Relaxed structures: WReO6

In WReO6, one O atom in 24 (next to 2 Re) was replaced by N, F or Cl. All runs used one cell of 32 atoms, in which the atoms and the lattice relaxed.

N substituting for O (next to 2 Re) in WReO6 (P4/mmm), 1 in 24, relaxed in PBE (VASP):
{"group": "I4/mmm", "cell": {"a": 7.634, "c": 15.299}, "sites": [["N", "2a", 0, 0, 0], ["O", "2b", 0, 0, 0.5], ["O", "4c", 0, 0.5, 0], ["O", "4d", 0, 0.5, 0.25], ["O", "4e", 0, 0, 0.2541], ["O", "16n", 0, 0.2482, 0.3761], ["O", "16n", 0, 0.2486, 0.1257], ["Re", "4e", 0, 0, 0.1197], ["Re", "4e", 0, 0, 0.3736], ["W", "8g", 0, 0.5, 0.125]]}

F substituting for O (next to 2 Re) in WReO6 (P4/mmm), 1 in 24, relaxed in PBE (VASP):
{"group": "I4/mmm", "cell": {"a": 7.619, "c": 15.402}, "sites": [["F", "2a", 0, 0, 0], ["O", "2b", 0, 0, 0.5], ["O", "4c", 0, 0.5, 0], ["O", "4d", 0, 0.5, 0.25], ["O", "4e", 0, 0, 0.2522], ["O", "16n", 0, 0.2461, 0.1262], ["O", "16n", 0, 0.2486, 0.376], ["Re", "4e", 0, 0, 0.1355], ["Re", "4e", 0, 0, 0.3791], ["W", "8g", 0, 0.5, 0.1248]]}

Cl substituting for O (next to 2 Re) in WReO6 (P4/mmm), 1 in 24, relaxed in PBE (VASP):
32
Lattice="-5.3936 5.3512 0 -5.3934 -5.351 0 5.3935 -0.0001 7.7981" pbc="T T T"
O -4.077 -4.024 0.054
Re -5.399 -0.013 0.1
O -1.329 1.327 0.053
O -6.736 1.345 0.165
O -4.063 1.346 0.166
O -2.669 -2.489 1.947
Cl -0.009 -0.733 1.947
O -5.4 -0.181 1.947
O -2.735 2.862 1.947
O -6.736 1.345 3.73
O -4.063 1.346 3.728
Re -5.399 -0.013 3.794
O -1.329 1.327 3.842
O 1.317 1.327 3.84
W -2.66 -2.651 3.909
W -2.745 2.7 3.909
O -4.055 -1.323 3.976
O -1.35 4.028 3.978
O -1.355 -1.306 4.212
O 1.344 -1.306 4.21
Re -0.006 0.069 4.19
O -5.398 0.237 5.712
O -2.704 -2.867 5.846
O -2.704 2.484 5.846
O -0.005 0.237 5.98
O -4.05 -1.306 7.482
Re -5.399 0.07 7.503
O -1.356 4.045 7.48
O -1.35 -1.323 7.715
O 1.339 -1.323 7.716
W -2.66 2.7 7.783
W 2.648 2.7 7.783
